Relaxed structures: ZrGeO4

Films of ZrGeO4 with (010) faces were cut to different thicknesses. Each has the bulk's composition, and bare surfaces. Indices refer to the conventional cell of the ordered crystal (Cmmm). The in-plane lattice was held at the bulk's, and all atoms relaxed.

The (010) surface of ZrGeO4 (Cmmm), 6.8 Å film, relaxed in PBE:
12
Lattice="3.0859 0 0 0 6.6017 0 0 0 18.8545" pbc="T T F"
O 0 0 6.345
Ge 1.543 0 7.363
O 1.543 1.967 7.605
O 1.543 4.635 7.605
Zr 0 3.301 8.028
O 0 0 8.88
O 0 3.301 9.975
Zr 0 0 10.827
O 1.543 1.334 11.249
O 1.543 5.268 11.249
Ge 1.543 3.301 11.492
O 0 3.301 12.509

The (010) surface of ZrGeO4 (Cmmm), 10.1 Å film, relaxed in PBE:
18
Lattice="3.0859 0 0 0 6.6017 0 0 0 22.2301" pbc="T T F"
O 0 0 6.483
Ge 1.543 0 7.541
O 1.543 1.992 7.582
O 1.543 4.609 7.582
Zr 0 3.301 7.88
O 0 0 9
O 0 3.301 9.887
Zr 0 0 11.115
O 1.543 1.43 11.115
Ge 1.543 3.301 11.115
O 1.543 5.172 11.115
O 0 3.301 12.343
O 0 0 13.23
Zr 0 3.301 14.35
O 1.543 1.992 14.648
O 1.543 4.609 14.648
Ge 1.543 0 14.689
O 0 0 15.747

The (010) surface of ZrGeO4 (Cmmm), 13.5 Å film, relaxed in PBE:
24
Lattice="3.0859 0 0 0 6.6017 0 0 0 25.6056" pbc="T T F"
O 0 0 6.37
Ge 1.543 0 7.408
O 1.543 1.984 7.571
O 1.543 4.618 7.571
Zr 0 3.301 7.951
O 0 0 8.89
O 0 3.301 9.932
Zr 0 0 10.908
O 1.543 1.394 11.104
O 1.543 5.208 11.104
Ge 1.543 3.301 11.281
O 0 3.301 12.42
O 0 0 13.186
Ge 1.543 0 14.325
O 1.543 1.907 14.502
O 1.543 4.695 14.502
Zr 0 3.301 14.698
O 0 0 15.673
O 0 3.301 16.715
Zr 0 0 17.654
O 1.543 1.317 18.034
O 1.543 5.285 18.034
Ge 1.543 3.301 18.198
O 0 3.301 19.236

The (010) surface of ZrGeO4 (Cmmm), 16.9 Å film, relaxed in PBE:
30
Lattice="3.0859 0 0 0 6.6017 0 0 0 28.9811" pbc="T T F"
O 0 0 6.432
Ge 1.543 0 7.477
O 1.543 1.986 7.575
O 1.543 4.615 7.575
Zr 0 3.301 7.913
O 0 0 8.954
O 0 3.301 9.901
Zr 0 0 11.009
O 1.543 1.408 11.106
O 1.543 5.193 11.106
Ge 1.543 3.301 11.195
O 0 3.301 12.359
O 0 0 13.237
Ge 1.543 0 14.491
O 1.543 1.934 14.491
Zr 0 3.301 14.491
O 1.543 4.668 14.491
O 0 0 15.744
O 0 3.301 16.622
Ge 1.543 3.301 17.786
O 1.543 1.408 17.875
O 1.543 5.193 17.875
Zr 0 0 17.972
O 0 3.301 19.08
O 0 0 20.027
Zr 0 3.301 21.068
O 1.543 1.986 21.406
O 1.543 4.615 21.406
Ge 1.543 0 21.504
O 0 0 22.549
